Gd3Pd4Si4 (Immm)

The starting structure is that of Nd3Cu4Ge4 (Immm), with Nd replaced by Gd, Ge replaced by Si, and Cu replaced by Pd.

VASP relaxed the atoms and the lattice in PBE+U, with PBE PAW potentials (Si, Pd, Gd), a 520 eV cutoff, Gaussian smearing of 0.1 eV, U = 6 eV on Gd f and 6×6×6 k-points along the computed cell's own vectors. The spins are collinear and spin–orbit coupling is left out, so no moment has an orbital part. An atom's moment is the part within a sphere round it, so the atoms' moments needn't add up to the cell's. In a test, a search of spin orders like the one below ended with antiparallel spins for three in four known antiferromagnets, and with parallel ones for seven in eight ferromagnets.

Computing times, on virtual CPUs of a shared Intel Xeon server
Method | k-points | Work | Runs | Total CPU time
PBE+U (VASP) | 6×6×6 | 1 cell of 11 atoms, relaxed | 6 | 78 h
A total includes any relaxation, mostly from another method's geometry, and further runs for band edges, spin states, other properties or references, whose cells and meshes can differ.

The PBE+U formation energy is against the pure elements, each relaxed by the same method, and has no fitted corrections. In a test on known compounds, such values lay typically 0.05 eV per atom from measured enthalpies, and over 0.18 in one case of ten. It doesn't show whether the crystal is stable against other compounds.

The crystal is orthorhombic (Immm). Its 11-atom cell in extended XYZ format, in Å:
11
Lattice="-4.1828 0 0 0 6.9962 0 2.0914 -3.4981 -6.9177" pbc="T T T"
Si -2.091 2.228 0
Si -2.091 3.498 -3.901
Si 0 0 -3.017
Si -2.091 4.768 0
Pd 0 -2.094 -4.494
Pd -2.091 5.592 -2.424
Pd -2.091 1.405 -2.424
Pd 0 2.094 -4.494
Gd 0 3.498 -1.735
Gd 0 0 0
Gd -2.091 0 -5.182

Spin moments in μB, in the same order of atoms:
PBE+U: −0.02 0.00 0.00 −0.02 0.02 0.02 0.02 0.02 6.91 6.94 6.91

Property | Method and value
Net spin moment of the 11-atom cell | PBE+U gives 21.81 μB
Formation energy | PBE+U gives −0.898 eV/atom
Volume | PBE+U gives 18.40 Å³ per atom

In PBE+U the state given has parallel spins, and no gap or one of under 0.1 eV. Its spins started with sizes of 7 μB on Gd. The crystal was first relaxed from a start with parallel spins, and two other patterns of signs were then tried at that geometry. The first state is the one given. The nearest other had antiparallel spins that cancel, and lay within 1 meV per atom of Gd of it, above or below. So small a difference leaves the true order open. The relaxation kept the symmetry of the atoms and their starting spins. Any distortions of under 0.02 Å were then averaged out.